Relaxed structures: TiIrCoAl

In TiIrCoAl, one Ir atom in 8 was replaced by Fe, Cu or Pt. All runs used one cell of 32 atoms, in which the atoms and the lattice relaxed.

Fe substituting for Ir in TiIrCoAl (F-43m), 1 in 8, spin-polarized, relaxed in r2SCAN:
{"group": "F-43m", "cell": {"a": 11.931}, "sites": [["Al", "16e", 0.1228, 0.1228, 0.8772], ["Al", "16e", 0.1258, 0.1258, 0.3742], ["Co", "4c", 0.25, 0.25, 0.25], ["Co", "4d", 0.25, 0.25, 0.75], ["Co", "24f", 0, 0, 0.2504], ["Fe", "4a", 0, 0, 0], ["Ir", "4b", 0, 0, 0.5], ["Ir", "24g", 0.0002, 0.25, 0.75], ["Ti", "16e", 0.1215, 0.1215, 0.1215], ["Ti", "16e", 0.1253, 0.1253, 0.6253]]}

Fe substituting for Ir in TiIrCoAl (F-43m), 1 in 8, spin-polarized, relaxed in PBEsol:
{"group": "F-43m", "cell": {"a": 11.851}, "sites": [["Al", "16e", 0.1226, 0.1226, 0.8774], ["Al", "16e", 0.1258, 0.1258, 0.3742], ["Co", "4c", 0.25, 0.25, 0.25], ["Co", "4d", 0.25, 0.25, 0.75], ["Co", "24f", 0, 0, 0.2503], ["Fe", "4a", 0, 0, 0], ["Ir", "4b", 0, 0, 0.5], ["Ir", "24g", 0.0002, 0.25, 0.75], ["Ti", "16e", 0.1215, 0.1215, 0.1215], ["Ti", "16e", 0.1253, 0.1253, 0.6253]]}

Cu substituting for Ir in TiIrCoAl (F-43m), 1 in 8, spin-polarized, relaxed in r2SCAN:
{"group": "F-43m", "cell": {"a": 11.985}, "sites": [["Al", "16e", 0.1243, 0.1243, 0.8757], ["Al", "16e", 0.1246, 0.1246, 0.3754], ["Co", "4c", 0.25, 0.25, 0.25], ["Co", "4d", 0.25, 0.25, 0.75], ["Co", "24f", 0, 0, 0.2491], ["Cu", "4a", 0, 0, 0], ["Ir", "4b", 0, 0, 0.5], ["Ir", "24g", 0.0001, 0.25, 0.25], ["Ti", "16e", 0.125, 0.125, 0.625], ["Ti", "16e", 0.1257, 0.1257, 0.1257]]}

Cu substituting for Ir in TiIrCoAl (F-43m), 1 in 8, spin-polarized, relaxed in PBEsol:
{"group": "F-43m", "cell": {"a": 11.875}, "sites": [["Al", "16e", 0.1227, 0.1227, 0.8773], ["Al", "16e", 0.125, 0.125, 0.375], ["Co", "4c", 0.25, 0.25, 0.25], ["Co", "4d", 0.25, 0.25, 0.75], ["Co", "24f", 0, 0, 0.2519], ["Cu", "4a", 0, 0, 0], ["Ir", "4b", 0, 0, 0.5], ["Ir", "24g", 0.0001, 0.25, 0.75], ["Ti", "16e", 0.1239, 0.1239, 0.1239], ["Ti", "16e", 0.1251, 0.1251, 0.6251]]}

Pt substituting for Ir in TiIrCoAl (F-43m), 1 in 8, spin-polarized, relaxed in r2SCAN:
{"group": "F-43m", "cell": {"a": 12.004}, "sites": [["Al", "16e", 0.1246, 0.1246, 0.3754], ["Al", "16e", 0.1258, 0.1258, 0.8742], ["Co", "4c", 0.25, 0.25, 0.25], ["Co", "4d", 0.25, 0.25, 0.75], ["Co", "24f", 0, 0, 0.2503], ["Ir", "4b", 0, 0, 0.5], ["Ir", "24g", 0, 0.25, 0.25], ["Pt", "4a", 0, 0, 0], ["Ti", "16e", 0.1249, 0.1249, 0.6249], ["Ti", "16e", 0.1264, 0.1264, 0.1264]]}

Pt substituting for Ir in TiIrCoAl (F-43m), 1 in 8, spin-polarized, relaxed in PBEsol:
{"group": "F-43m", "cell": {"a": 11.92}, "sites": [["Al", "16e", 0.1247, 0.1247, 0.3753], ["Al", "16e", 0.1257, 0.1257, 0.8743], ["Co", "4c", 0.25, 0.25, 0.25], ["Co", "4d", 0.25, 0.25, 0.75], ["Co", "24f", 0, 0, 0.2507], ["Ir", "4b", 0, 0, 0.5], ["Ir", "24g", 0.0001, 0.25, 0.25], ["Pt", "4a", 0, 0, 0], ["Ti", "16e", 0.1249, 0.1249, 0.6249], ["Ti", "16e", 0.1263, 0.1263, 0.1263]]}
